Relaxed structures: Ta2NbRu3

One point defect at a time was put into Ta2NbRu3: Ta-on-Nb antisite; Ta vacancy. The perfect cell has 24 atoms. Its lattice was held, and the atoms relaxed.

A neutral Ta-on-Nb antisite in Ta2NbRu3 (P4/mmm), 24-atom cell, relaxed in PBEsol (VASP):
{"group": "I4/mmm", "cell": {"a": 6.079, "c": 20.237}, "sites": [["Nb", "2b", 0, 0, 0.5], ["Nb", "4c", 0, 0.5, 0], ["Ru", "8f", 0.25, 0.25, 0.25], ["Ru", "16m", 0.2497, 0.2497, 0.0906], ["Ta", "2a", 0, 0, 0], ["Ta", "4e", 0, 0, 0.1669], ["Ta", "4e", 0, 0, 0.3329], ["Ta", "8g", 0, 0.5, 0.167]]}

A neutral Ta vacancy in Ta2NbRu3 (P4/mmm), 24-atom cell, relaxed in PBEsol (VASP):
{"group": "I4mm", "cell": {"a": 6.079, "c": 20.237}, "sites": [["Nb", "2a", 0, 0, 0.2514], ["Nb", "2a", 0, 0, 0.7559], ["Nb", "4b", 0, 0.5, 0.2517], ["Ru", "8c", 0.245, 0.245, 0.3411], ["Ru", "8c", 0.2479, 0.2479, 0.499], ["Ru", "8c", 0.2484, 0.2484, 0.1601], ["Ta", "2a", 0, 0, 0.0771], ["Ta", "2a", 0, 0, 0.5822], ["Ta", "2a", 0, 0, 0.9147], ["Ta", "4b", 0, 0.5, 0.0816], ["Ta", "4b", 0, 0.5, 0.4172]]}
